Tetragonal PtNi3Al8 from first principles

PtNi3Al8 was modelled from PtCu3Al8 (I4/mmm; itself made from Al2Cu by substitution) by replacing Cu by Ni.

Method
Structure relaxed by r2SCAN in the program VASP. Relaxed separately: the machine-learned potential SevenNet-l3i5.

Computing times, on virtual CPUs of a shared AMD EPYC server
Method | k-points | One run
r2SCAN (VASP) | 7×7×7 | not given
r2SCAN (GPAW) | 7×7×7 | 6.4 min on 8 CPUs
SevenNet-l3i5 | n/a | under 1 s on 1 CPU
One run is the wall time to compute the 12-atom cell from scratch, at fixed geometry with those k-points, plus any analysis of its bands, orbitals and charges, which differs between methods.

A machine-learned potential finds that this structure, once disturbed, distorts and gains at least 36 meV per atom. The properties listed below are for a state with no moment on Ni. The density of states is a broadened average over interpolated bands, and can be 20% or more from the value at the Fermi level itself.

Properties
Method | Formation energy (eV/atom) | Volume per atom (Å³) | Bulk modulus (GPa) | Density of states within 0.4 eV of E_F (states/eV per atom)
r2SCAN | −0.486 | 15.59 | n/a | 0.42
SevenNet-l3i5 | −0.513 | 15.75 | 124 | n/a

It has no band gap in r2SCAN. The force field EAM disagrees on the volume per atom, giving 17.31 Å³.

Stability
At 0 K, SevenNet-l3i5 finds no imaginary vibration at the zone centre.

Structure
data_PtNi3Al8
_symmetry_space_group_name_H-M 'I4/mmm'
_symmetry_Int_Tables_number 139
_cell_length_a 5.86
_cell_length_b 5.86
_cell_length_c 10.896
_cell_angle_alpha 90
_cell_angle_beta 90
_cell_angle_gamma 90
loop_
_atom_site_label
_atom_site_fract_x
_atom_site_fract_y
_atom_site_fract_z
Al1 0.2563 0.2563 0.1276
Ni1 0 0 0.249
Ni2 0 0 0.5
Pt1 0 0 0